Crystal record: Y3FeInS7 (P63)

This crystal was modelled from La3FeInS7 (P63) by replacing La by Y.

The geometry is from PBEsol (our DFT code, 420 eV cutoff) under symmetry constraints. Single-point runs followed with the hybrid HSE06 (our DFT code). Values from the machine-learned potential PET-OMat-S follow a separate relaxation.

Computing times, on virtual CPUs of a shared AMD EPYC server
Method | k-points | One run
PBEsol (our DFT code) | 4×4×6 | 99 s on 2 CPUs
r2SCAN (our DFT code) | 4×4×6 | 89 s on 2 CPUs
SCAN+rVV10 (VASP) | 4×4×6 | not given
HSE06 (our DFT code) | 2×2×3 | 2 min on 2 CPUs
HSE06 (VASP) | 2×2×3 | not given
PET-OMat-S | n/a | under 1 s on 1 CPU
One run is the wall time to compute the 24-atom cell from scratch, at fixed geometry with those k-points, plus any analysis of its bands, orbitals and charges, which differs between methods.

The properties listed below are for a state with no moment on Fe. The formation energy's elemental references include the S8 molecule.

Band gap (eV): PBEsol gives 0.49, HSE06 gives 2.95
Formation energy (eV/atom): PBEsol gives −1.503, PET-OMat-S gives −1.429
Volume per atom (Å³): PBEsol gives 20.00, PET-OMat-S gives 20.96
Bulk modulus (GPa): PET-OMat-S gives 63
Shear modulus (GPa): PET-OMat-S gives 30
Debye temperature from elasticity (K): PET-OMat-S gives 315

In PBEsol the gap is indirect; the valence edge is mainly Fe d. PBEsol+DMFT in the program w2dynamics has no result, as its moments came out too far above those with which the cell was relaxed.

At 0 K, r2SCAN in our DFT code finds no imaginary vibration at the zone centre.

data_Y3FeInS7
_symmetry_space_group_name_H-M 'P63'
_symmetry_Int_Tables_number 173
_cell_length_a 9.427
_cell_length_b 9.427
_cell_length_c 6.237
_cell_angle_alpha 90
_cell_angle_beta 90
_cell_angle_gamma 120
loop_
_atom_site_label
_atom_site_fract_x
_atom_site_fract_y
_atom_site_fract_z
S1 0.6667 0.3333 0.3035
S2 0.07 0.5574 0.242
S3 0.2131 0.1191 0.0907
Fe1 0 0 0.3372
In1 0.3333 0.6667 0.422
Y1 0.3713 0.2129 0.4852